Relaxed structures: Y2BiO2

In Y2BiO2, one Bi atom in 5 was replaced by Al or Cr. All runs used one cell of 25 atoms, in which the atoms and the lattice relaxed.

Y2BiO2 (I4/mmm), relaxed in r2SCAN+rVV10:
{"group": "I4/mmm", "cell": {"a": 3.854, "c": 13.405}, "sites": [["Bi", "2a", 0, 0, 0], ["O", "4d", 0, 0.5, 0.25], ["Y", "4e", 0, 0, 0.3321]]}

Al substituting for Bi in Y2BiO2 (I4/mmm), 1 in 5, relaxed in r2SCAN:
{"group": "I4/m", "cell": {"a": 8.594, "c": 13.704}, "sites": [["Al", "2a", 0, 0, 0], ["Bi", "8h", 0.1135, 0.6836, 0.5], ["O", "4d", 0, 0.5, 0.25], ["O", "16i", 0.1007, 0.1991, 0.256], ["Y", "4e", 0, 0, 0.3364], ["Y", "16i", 0.0961, 0.7046, 0.1707]]}

Al substituting for Bi in Y2BiO2 (I4/mmm), 1 in 5, relaxed in PBEsol:
{"group": "I4/m", "cell": {"a": 8.527, "c": 13.527}, "sites": [["Al", "2a", 0, 0, 0], ["Bi", "8h", 0.1113, 0.6854, 0.5], ["O", "4d", 0, 0.5, 0.25], ["O", "16i", 0.1006, 0.1992, 0.2551], ["Y", "4e", 0, 0, 0.3364], ["Y", "16i", 0.0967, 0.704, 0.1697]]}

Al substituting for Bi in Y2BiO2 (I4/mmm), 1 in 5, relaxed in r2SCAN+rVV10:
{"group": "I4/m", "cell": {"a": 8.567, "c": 13.608}, "sites": [["Al", "2a", 0, 0, 0], ["Bi", "8h", 0.1131, 0.685, 0.5], ["O", "4d", 0, 0.5, 0.25], ["O", "16i", 0.1006, 0.1991, 0.2557], ["Y", "4e", 0, 0, 0.337], ["Y", "16i", 0.0964, 0.7044, 0.17]]}

Cr substituting for Bi in Y2BiO2 (I4/mmm), 1 in 5, spin-polarized, relaxed in r2SCAN:
{"group": "I4/m", "cell": {"a": 8.731, "c": 13.469}, "sites": [["Bi", "8h", 0.1712, 0.6746, 0.5], ["Cr", "2a", 0, 0, 0], ["O", "4d", 0, 0.5, 0.25], ["O", "16i", 0.0982, 0.1963, 0.2557], ["Y", "4e", 0, 0, 0.3384], ["Y", "16i", 0.0984, 0.7011, 0.1718]]}

Cr substituting for Bi in Y2BiO2 (I4/mmm), 1 in 5, spin-polarized, relaxed in PBEsol:
{"group": "I4/m", "cell": {"a": 8.621, "c": 13.255}, "sites": [["Bi", "8h", 0.1513, 0.6823, 0.5], ["Cr", "2a", 0, 0, 0], ["O", "4d", 0, 0.5, 0.25], ["O", "16i", 0.0981, 0.197, 0.2522], ["Y", "4e", 0, 0, 0.3372], ["Y", "16i", 0.1002, 0.699, 0.1694]]}

Cr substituting for Bi in Y2BiO2 (I4/mmm), 1 in 5, spin-polarized, relaxed in r2SCAN+rVV10:
{"group": "I4/m", "cell": {"a": 8.681, "c": 13.335}, "sites": [["Bi", "8h", 0.1591, 0.68, 0.5], ["Cr", "2a", 0, 0, 0], ["O", "4d", 0, 0.5, 0.25], ["O", "16i", 0.0979, 0.1967, 0.2533], ["Y", "4e", 0, 0, 0.338], ["Y", "16i", 0.0998, 0.6993, 0.1701]]}
